Relaxed structures: Ba3Ti2SnO9

In Ba3Ti2SnO9, every Ti atom was replaced by Zr or Hf. Each began in the structure of Ba3Ti2SnO9, and the atoms and the lattice relaxed within its symmetry.

Ba3Hf2SnO9 (P4/mmm), relaxed in PBE (VASP):
{"group": "P4/mmm", "cell": {"a": 4.203, "c": 12.547}, "sites": [["Ba", "1a", 0, 0, 0], ["Ba", "2g", 0, 0, 0.3351], ["Hf", "2h", 0.5, 0.5, 0.1668], ["O", "1c", 0.5, 0.5, 0], ["O", "2e", 0, 0.5, 0.5], ["O", "2h", 0.5, 0.5, 0.3338], ["O", "4i", 0, 0.5, 0.1665], ["Sn", "1d", 0.5, 0.5, 0.5]]}

Ba3Hf2SnO9 (Pmmm), held on the lattice of Ba3Ti2SnO9, relaxed in PBE (VASP):
{"group": "Pmmm", "cell": {"a": 4.076, "b": 4.2, "c": 12.159}, "sites": [["Ba", "1f", 0.5, 0.5, 0], ["Ba", "2t", 0.5, 0.5, 0.335], ["Hf", "2q", 0, 0, 0.1672], ["O", "1a", 0, 0, 0], ["O", "1d", 0.5, 0, 0.5], ["O", "1g", 0, 0.5, 0.5], ["O", "2q", 0, 0, 0.3344], ["O", "2r", 0, 0.5, 0.1668], ["O", "2s", 0.5, 0, 0.1667], ["Sn", "1c", 0, 0, 0.5]]}
